Relaxed structures: InGa4AlN6

In InGa4AlN6, a fraction x of the N atoms was replaced by As. Every composition used one cell of 12 atoms with 6 of these sites, and the atoms and the lattice relaxed.

InGa4AlAs2N4 (P1), relaxed in PBEsol (VASP):
12
Lattice="0.0334 2.9844 -5.3748 -0.0002 2.9587 5.3601 5.5617 0.031 -0.0182" pbc="T T T"
As 4.916 2.226 -3.609
Ga 2.503 2.416 -3.601
N 2.12 3.056 -1.704
Ga 0.142 3.078 -1.507
Ga 2.938 4.839 -1.474
N 4.909 4.887 -1.521
Ga 2.918 1.854 -0.352
N 4.89 1.853 -0.279
N 2.05 0.085 -0.125
In 5.211 2.595 1.777
As 2.224 2.925 1.771
Al 0.137 3.079 5.062

InGa4AlAs3N3 (P1), relaxed in PBEsol (VASP):
12
Lattice="-0.0297 3.1823 -5.3863 0.0025 3.1959 5.3942 5.8405 -0.0255 0.0174" pbc="T T T"
N 2.138 3.109 -5.264
Al 0.241 3.057 -5.091
N 5.099 2.402 -3.611
Ga 3.093 2.467 -3.583
Ga 0.204 3.088 -2.06
N 2.18 3.117 -1.886
As 5.074 5.182 -1.568
Ga 2.655 5.08 -1.467
Ga 2.668 1.895 -0.3
As 5.087 1.953 -0.184
As 2.297 3.247 1.809
In 5.539 3.484 1.8

InGa4AlAs5N (P3), relaxed in PBEsol (VASP):
{"group": "P3", "cell": {"a": 6.76, "c": 6.379}, "sites": [["Al", "1a", 0, 0, 0.075], ["As", "1b", "1/3", "2/3", 0.3933], ["As", "1c", "2/3", "1/3", 0.3694], ["As", "3d", 0.3118, 0.2918, 0.8708], ["Ga", "1c", "2/3", "1/3", 0.9852], ["Ga", "3d", 0.2837, 0.2794, 0.486], ["In", "1b", "1/3", "2/3", 0.9827], ["N", "1a", 0, 0, 0.374]]}

InGa4AlAs6 (P3), relaxed in PBEsol (VASP):
{"group": "P3", "cell": {"a": 7.002, "c": 6.664}, "sites": [["Al", "1a", 0, 0, 0.0002], ["As", "1a", 0, 0, 0.3716], ["As", "1b", "1/3", "2/3", 0.3954], ["As", "1c", "2/3", "1/3", 0.3709], ["As", "3d", 0.3338, 0.3156, 0.8696], ["Ga", "1c", "2/3", "1/3", 0.0002], ["Ga", "3d", 0.3337, 0.3287, 0.5006], ["In", "1b", "1/3", "2/3", 0.0011]]}
